Relaxed structures: MgZnAsCl

In MgZnAsCl, every Zn atom was replaced by Co, Ni or Cd. Each began in the structure of MgZnAsCl, and the atoms and the lattice relaxed within its symmetry.

MgZnAsCl (P3m1), unstable to distortion according to a learned potential, relaxed in PBEsol (VASP):
{"group": "P3m1", "cell": {"a": 4.367, "c": 6.181}, "sites": [["As", "1b", "1/3", "2/3", 0.9007], ["Cl", "1a", 0, 0, 0.3707], ["Mg", "1a", 0, 0, 0.9505], ["Zn", "1b", "1/3", "2/3", 0.5281]]}

MgNiAsCl (P-6m2), spin-polarized, unstable to distortion according to a learned potential, relaxed in PBEsol (VASP):
{"group": "P-6m2", "cell": {"a": 4.387, "c": 4.938}, "sites": [["As", "1b", 0, 0, 0.5], ["Cl", "1e", "2/3", "1/3", 0], ["Mg", "1f", "2/3", "1/3", 0.5], ["Ni", "1a", 0, 0, 0]]}

MgCdAsCl (P3m1), relaxed in PBEsol (VASP):
{"group": "P3m1", "cell": {"a": 4.418, "c": 6.537}, "sites": [["As", "1b", "1/3", "2/3", 0.9118], ["Cd", "1b", "1/3", "2/3", 0.5299], ["Cl", "1a", 0, 0, 0.3539], ["Mg", "1a", 0, 0, 0.9543]]}

MgCdAsCl (P3m1), held on the lattice of MgZnAsCl, relaxed in PBEsol (VASP):
{"group": "P3m1", "cell": {"a": 4.368, "c": 6.171}, "sites": [["As", "1b", "1/3", "2/3", 0.9243], ["Cd", "1b", "1/3", "2/3", 0.5204], ["Cl", "1a", 0, 0, 0.3604], ["Mg", "1a", 0, 0, 0.945]]}
